Relaxed structures: PtCu3

The amount of Fe in PtCu3 was varied, by putting it in place of one Pt atom in cells of 36 and 16 atoms. In each cell the atoms and the lattice relaxed.

PtCu3 (Pm-3m), relaxed in r2SCAN-L (VASP):
{"group": "Pm-3m", "cell": {"a": 3.713}, "sites": [["Cu", "3c", 0, 0.5, 0.5], ["Pt", "1a", 0, 0, 0]]}

Fe substituting for Pt in PtCu3 (Pm-3m), 11.1% Fe, spin-polarized, relaxed in PBEsol (our DFT code):
{"group": "R-3", "cell": {"a": 8.959, "c": 19.031}, "sites": [["Cu", "9e", 0, 0.5, 0], ["Cu", "18f", 0, 0.1648, 0.11], ["Cu", "18f", 0.0002, 0.1672, 0.4446], ["Cu", "18f", 0.0004, 0.8337, 0.2224], ["Cu", "18f", 0.0039, 0.5019, 0.6666], ["Fe", "3a", 0, 0, 0], ["Pt", "6c", 0, 0, 0.3336], ["Pt", "18f", 0, 0.332, 0.8891]]}

Fe substituting for Pt in PtCu3 (Pm-3m), 25% Fe, spin-polarized, relaxed in PBEsol (our DFT code):
{"group": "Im-3m", "cell": {"a": 7.297}, "sites": [["Cu", "24h", 0, 0.2468, 0.2468], ["Fe", "2a", 0, 0, 0], ["Pt", "6b", 0, 0, 0.5]]}

Fe substituting for Pt in PtCu3 (Pm-3m), 25% Fe, spin-polarized, relaxed in r2SCAN-L (VASP):
{"group": "Im-3m", "cell": {"a": 7.389}, "sites": [["Cu", "24h", 0, 0.2467, 0.2467], ["Fe", "2a", 0, 0, 0], ["Pt", "6b", 0, 0, 0.5]]}
